Tetragonal Ti3ReAu2 from first principles

This crystal was modelled from Ti3MoNi2 (P4/mmm) by replacing Mo by Re, then replacing Ni by Au.

r2SCAN: meta-GGA DFT (our DFT code), gave the structure
HSE06: hybrid DFT (our DFT code), relaxed for itself
PBEsol: plane-wave DFT (our DFT code), relaxed for itself
PBEsol+SOC: plane-wave DFT (VASP), at the r2SCAN geometry

Computing times, on virtual CPUs of a shared AMD EPYC server
Method | k-points | One run
r2SCAN (our DFT code) | 12×12×4 | 89 s on 1 CPU
r2SCAN (VASP) | 12×12×4 | not given
PBEsol (our DFT code) | 12×12×4 | 60 s on 1 CPU
PBEsol+SOC (VASP) | 12×12×4 | not given
OFR2 (VASP) | 12×12×4 | not given
r2SCAN+rVV10 (our DFT code) | 12×12×4 | 2.2 min on 2 CPUs
HISS (our DFT code) | 10×10×3 | 46 s on 8 CPUs
HSE06 (our DFT code) | 10×10×3 | 41 s on 8 CPUs
One run is the wall time to compute the 6-atom cell from scratch, at fixed geometry with those k-points, plus any analysis of its bands, orbitals and charges, which differs between methods.

r2SCAN tends to overstate a metal's moments. HSE06 tends to make a metal's bands too wide and its moments too large, so a GGA is often nearer to measurement. The density of states is a broadened average over interpolated bands, and can be 20% or more from the value at the Fermi level itself. Bulk Ti3ReAu2 was computed with parallel spins. At its relaxed geometry under PBEsol, one antiparallel start ends within 15 meV per magnetic atom, so the true order is left open. That test may not hold for r2SCAN, which finds much larger moments.

The crystal is tetragonal (P4/mmm). Its primitive cell in POSCAR format:
Ti3ReAu2
1.0
3.1178 0 0
0 0 -3.1178
0 10.125 0
Ti Au Re
3 2 1
Direct
0 0 0
0 0 0.3533
0 0 0.6467
0.5 0.5 0.1836
0.5 0.5 0.8164
0.5 0.5 0.5

At 0 K, r2SCAN finds no imaginary vibration at the zone centre, though the hybrid HISS in our DFT code finds it unstable, with imaginary vibration at the zone centre (down to 90i cm⁻¹).

Property | r2SCAN | HSE06 | PBEsol | PBEsol+SOC
Formation energy (eV/atom) | −0.491 | −0.494 | −0.449 | n/a
Spin moment per atom (μB) | 0.18 | 0.13 | 0.14 | 0.15
Volume per atom (Å³) | 16.40 | 16.38 | 16.01 | n/a
Bulk modulus (GPa) | n/a | 155 | 178 | n/a
Density of states at E_F (states/eV per atom) | 0.70 | 0.44 | 0.82 | 0.82
Shear modulus (GPa) | n/a | 71 | 65 | n/a

It has no band gap in r2SCAN, and the states at the Fermi level are mainly Ti d. It has none in HISS or HSE06 either.